Crystal record: LaIn2Sn (P4/mmm)

The starting structure is that of LaIn3 (Pm-3m), with 1/3 of the In replaced by Sn in one ordered arrangement.

Method
VASP relaxed the cell in PBE, with PBE PAW potentials (In_d, Sn_d, La), a 450 eV cutoff, Gaussian smearing of 0.1 eV. A copy was also relaxed with the machine-learned potential MACE-MPA-0.

Computing times, on virtual CPUs of a shared server
Method | k-points | One run
PBE (VASP) | 8×8×7 | 97 s on 1 CPU
TPSS (VASP) | 8×8×7 | 6.4 min on 1 CPU
MACE-MPA-0 | n/a | under 1 s on 1 CPU
One run is the wall time to compute the 4-atom cell from scratch, at fixed geometry with those k-points, plus any analysis of its bands, orbitals and charges, which differs between methods.

The density of states is a broadened average over interpolated bands, and can be 20% or more from the value at the Fermi level itself. The Fermi velocity is from interpolated bands, which at times puts it 10 to 20% too low. The k-mesh alone can make changes of about 3% in the density of states, so its trend here is hardly resolved. A review of the runs doubts the density of states and mean Fermi velocity, as the k-mesh, or the interpolation on it, may be too coarse. A review of the runs doubts the density of states, as the average over energy may be far from the value at the Fermi level itself, and can even change the other way.

Structure
The crystal is tetragonal (P4/mmm). Its primitive cell in extended XYZ format, in Å:
4
Lattice="0 -3.3462 3.3462 0 3.3462 3.3462 -4.9413 0 0" pbc="T T T"
In -2.471 1.673 1.673
In -2.471 -1.673 1.673
Sn 0 0 3.346
La 0 0 0

Properties
Property | Method and value
Formation energy (eV/atom) | PBE gives −0.537, MACE-MPA-0 gives −0.552
Volume per atom (Å³) | PBE gives 27.66, MACE-MPA-0 gives 27.54
Bulk modulus (GPa) | MACE-MPA-0 gives 49
Density of states at E_F (states/eV per atom) | PBE gives 0.65
Highest phonon at Γ (cm⁻¹) | PBE gives 141, MACE-MPA-0 gives 134
Mean Fermi velocity (10⁵ m/s) | PBE gives 4.8

It has no band gap in PBE. With 10×10×10 k-points in place of 8×8×7, PBE gives a density of states at E_F of 0.57 states/eV per atom and a mean Fermi velocity of 6.5 × 10⁵ m/s.

Stability
At 0 K, PBE finds no imaginary vibration at the zone centre, though MACE-MPA-0 finds it unstable, with imaginary vibration in a supercell of 32 atoms (down to 26i cm⁻¹).